Cubic NbVMoRu from first principles

NbVMoRu was built from NbWMoRu (F-43m; itself made from Nb2WRu by substitution) by replacing W by V.

We optimised the atoms and lattice with plane-wave PBEsol, keeping the symmetry. For comparison we relaxed it with the machine-learned potential PET-OMat-S.

Computing times, on virtual CPUs of a shared Intel Xeon (Granite Rapids) server
Method | k-points | One run
PBEsol | 11×11×11 | 21 s on 1 CPU
r2SCAN | 11×11×11 | 24 s on 1 CPU
PET-OMat-S | n/a | under 1 s on 1 CPU
One run is the wall time to compute the 4-atom cell from scratch, at fixed geometry with those k-points, plus any analysis of its bands, orbitals and charges, which differs between methods.

The plasma energy is the unscreened one, from the bands' slopes on the Fermi surface, which was sampled on a fine grid of its own, and not on the k-mesh. It is not the plasmon's energy, which is shifted by transitions between bands. Among metals that have been measured, Drude fits to optical data mostly come within 10% of such values for simple and noble metals. They are up to about 40% lower for transition metals and their compounds, and lower still for strongly correlated ones. The resistivity is only the part that phonons cause in a perfect, ordered crystal, by the Boltzmann equation with harmonic phonons and no thermal expansion. In tests, half of 39 compounds measured 1.2 to 2 times PBEsol's, in part from their defects. A third measured more, carbides often several times as much, and a few somewhat less.

data_NbVMoRu
_symmetry_space_group_name_H-M 'F-43m'
_symmetry_Int_Tables_number 216
_cell_length_a 6.178
_cell_length_b 6.178
_cell_length_c 6.178
_cell_angle_alpha 90
_cell_angle_beta 90
_cell_angle_gamma 90
loop_
_atom_site_label
_atom_site_fract_x
_atom_site_fract_y
_atom_site_fract_z
Nb1 0.25 0.25 0.75
Mo1 0.25 0.25 0.25
Ru1 0 0 0.5
V1 0 0 0

Property | PBEsol | PET-OMat-S
Formation energy (eV/atom) | −0.087 | −0.080
Volume per atom (Å³) | 14.74 | 15.27
Resistivity from phonons at 300 K (mean over directions), in μΩ cm | 51.8 | n/a
Drude plasma energy (mean over directions), in eV | 3.45 | n/a

It has no band gap in PBEsol, and the states at the Fermi level are mainly V d, Ru d and Mo d.

At 0 K, PBEsol finds no imaginary vibration in a supercell of 108 atoms.